Relaxed structures: BaSe

Films of BaSe with (110) faces were cut to different thicknesses. Each has the bulk's composition, and bare surfaces. The in-plane lattice was held at the bulk's, and all atoms relaxed.

BaSe (Fm-3m), relaxed in PBE (GPAW):
{"group": "Fm-3m", "cell": {"a": 6.671}, "sites": [["Ba", "4a", 0, 0, 0], ["Se", "4b", 0, 0, 0.5]]}

The (110) surface of BaSe (Fm-3m), 4.7 Å film, relaxed in PBE (GPAW):
4
Lattice="4.7172 0 0 0 6.6711 0 0 0 15.3566" pbc="T T F"
Se 2.359 0 6.631
Ba 2.359 3.336 6.726
Ba 0 0 8.63
Se 0 3.336 8.726

The (110) surface of BaSe (Fm-3m), 9.4 Å film, relaxed in PBE (GPAW):
8
Lattice="4.7172 0 0 0 6.6711 0 0 0 20.0698" pbc="T T F"
Se 2.359 0 6.586
Ba 2.359 3.336 6.66
Ba 0 0 8.733
Se 0 3.336 8.764
Se 2.359 0 11.305
Ba 2.359 3.336 11.337
Ba 0 0 13.41
Se 0 3.336 13.484

The (110) surface of BaSe (Fm-3m), 14.1 Å film, relaxed in PBE (GPAW):
12
Lattice="4.7172 0 0 0 6.6711 0 0 0 24.783" pbc="T T F"
Se 2.359 0 6.573
Ba 2.359 3.336 6.649
Ba 0 0 8.754
Se 0 3.336 8.777
Se 2.359 0 11.252
Ba 2.359 3.336 11.257
Ba 0 0 13.526
Se 0 3.336 13.531
Se 2.359 0 16.006
Ba 2.359 3.336 16.029
Ba 0 0 18.134
Se 0 3.336 18.21

The (110) surface of BaSe (Fm-3m), 18.9 Å film, relaxed in PBE (GPAW):
16
Lattice="4.7172 0 0 0 6.6711 0 0 0 29.4962" pbc="T T F"
Se 2.359 0 6.566
Ba 2.359 3.336 6.644
Ba 0 0 8.753
Se 0 3.336 8.777
Se 2.359 0 11.236
Ba 2.359 3.336 11.24
Ba 0 0 13.548
Se 0 3.336 13.545
Ba 2.359 3.336 15.948
Se 2.359 0 15.952
Ba 0 0 18.256
Se 0 3.336 18.26
Se 2.359 0 20.719
Ba 2.359 3.336 20.743
Ba 0 0 22.853
Se 0 3.336 22.93
